Cubic NbMn4Pb from first principles

This crystal was derived from NbMn4In (F-43m) by replacing In by Pb.

r2SCAN: meta-GGA DFT (our DFT code), gave the structure
HSE06: hybrid DFT (our DFT code), relaxed for itself
PBEsol: plane-wave DFT (our DFT code), relaxed for itself

Computing times, on virtual CPUs of a shared AMD EPYC server
Method | k-points | One run
r2SCAN (our DFT code) | 10×10×10 | 1.7 min on 1 CPU
r2SCAN (VASP) | 10×10×10 | not given
PBEsol (our DFT code) | 10×10×10 | 52 s on 1 CPU
rSCAN (VASP) | 10×10×10 | not given
MS-B86bl (VASP) | 10×10×10 | not given
HSE12s (our DFT code) | 8×8×8 | 48 s on 16 CPUs
HSE06 (our DFT code) | 8×8×8 | 66 s on 16 CPUs
PBEsol+DMFT (w2dynamics) | 14×14×14 | not given
One run is the wall time to compute the 6-atom cell from scratch, at fixed geometry with those k-points, plus any analysis of its bands, orbitals and charges, which differs between methods. DMFT's k-points and times are for primitive cells, which can have fewer atoms, and one run covers its bands and all the iterations of its loop.

r2SCAN tends to overstate a metal's moments. The formation energy's elemental references include antiferromagnetic fcc Mn. HSE06 tends to make a metal's bands too wide and its moments too large, so a GGA is often nearer to measurement. Bulk NbMn4Pb was computed with parallel spins. At its relaxed geometry under PBEsol, the lower of two antiparallel starts ends within 15 meV per magnetic atom, so the true order is left open. That test may not hold for r2SCAN, which finds much larger moments.

Formation energy (eV/atom): r2SCAN gives 0.172, HSE06 gives 0.218, PBEsol gives 0.147
Spin moment per atom (μB): r2SCAN gives 2.17, HSE06 gives 2.30, PBEsol gives 0.63
Volume per atom (Å³): r2SCAN gives 17.35, HSE06 gives 18.66, PBEsol gives 13.43
Bulk modulus (GPa): PBEsol gives 200

It has no band gap in r2SCAN, and the states at the Fermi level are mainly Mn d. It has none in HSE12s or HSE06 either. The hybrid HSE12s in our DFT code disagrees on the bulk modulus, giving 60 GPa. Dynamical mean-field theory (PBEsol+DMFT in w2dynamics; U = 6 eV and J = 0.76 eV on Mn d; U = 3 eV and J = 0.48 eV on Nb d) describes the paramagnet at 600 K. Such results depend on U and J. The paramagnet is a bad metal, in which d electrons of Mn scatter too strongly to form quasiparticles, so it has no mass enhancement. It has unscreened d moments of up to 3.1 μB.

At 0 K, r2SCAN finds it unstable, with imaginary vibration at the zone centre (down to 57i cm⁻¹), though PBEsol finds no imaginary vibration at the zone centre. In r2SCAN it is unstable against its elements.

data_NbMn4Pb
_symmetry_space_group_name_H-M 'F-43m'
_symmetry_Int_Tables_number 216
_cell_length_a 7.467
_cell_length_b 7.467
_cell_length_c 7.467
_cell_angle_alpha 90
_cell_angle_beta 90
_cell_angle_gamma 90
loop_
_atom_site_label
_atom_site_fract_x
_atom_site_fract_y
_atom_site_fract_z
Mn1 0.1271 0.1271 0.6271
Nb1 0 0 0
Pb1 0.25 0.25 0.25